Relaxed structures: FeCoNi

Films of FeCoNi with (001) faces were cut to different thicknesses. Each has the bulk's composition, and bare surfaces. Indices refer to the conventional cell of the ordered crystal (P2/m). On the hexagonal axes of the simpler crystal in which Fe and Ni aren't told apart, (001) is of the type {0001}. The in-plane lattice was held at the bulk's, and all atoms relaxed.

The (001) surface of FeCoNi (P2/m), 6.1 Å film, spin-polarized, relaxed in PBE (VASP):
6
Lattice="2.5037 0 0 0 4.3587 0 0 0 17.0825" pbc="T T F"
Fe 0 1.451 6.526
Ni 1.252 3.634 6.541
Co 1.252 2.174 8.541
Co 0 4.353 8.541
Ni 1.252 0.714 10.541
Fe 0 2.897 10.557

The (001) surface of FeCoNi (P2/m), 12.3 Å film, spin-polarized, relaxed in PBE (VASP):
12
Lattice="2.5037 0 0 0 4.3587 0 0 0 23.2239" pbc="T T F"
Fe 0 1.461 6.526
Ni 1.252 3.642 6.542
Co 1.252 2.177 8.532
Co 0 4.358 8.533
Ni 1.252 0.741 10.583
Fe 0 2.935 10.568
Ni 1.252 3.602 12.641
Fe 0 1.407 12.656
Co 1.252 2.165 14.692
Co 0 4.343 14.691
Ni 1.252 0.701 16.682
Fe 0 2.882 16.698

The (001) surface of FeCoNi (P2/m), 18.4 Å film, spin-polarized, relaxed in PBE (VASP):
18
Lattice="2.5037 0 0 0 4.3587 0 0 0 29.3653" pbc="T T F"
Fe 0 1.458 6.516
Ni 1.252 3.639 6.534
Co 1.252 2.176 8.524
Co 0 4.357 8.526
Ni 1.252 0.741 10.577
Fe 0 2.936 10.563
Ni 1.252 3.608 12.639
Fe 0 1.415 12.653
Co 1.252 2.169 14.683
Co 0 4.348 14.683
Ni 1.252 0.729 16.727
Fe 0 2.922 16.712
Fe 0 1.401 18.803
Ni 1.252 3.596 18.788
Co 1.252 2.161 20.841
Co 0 4.339 20.839
Ni 1.252 0.698 22.831
Fe 0 2.879 22.85
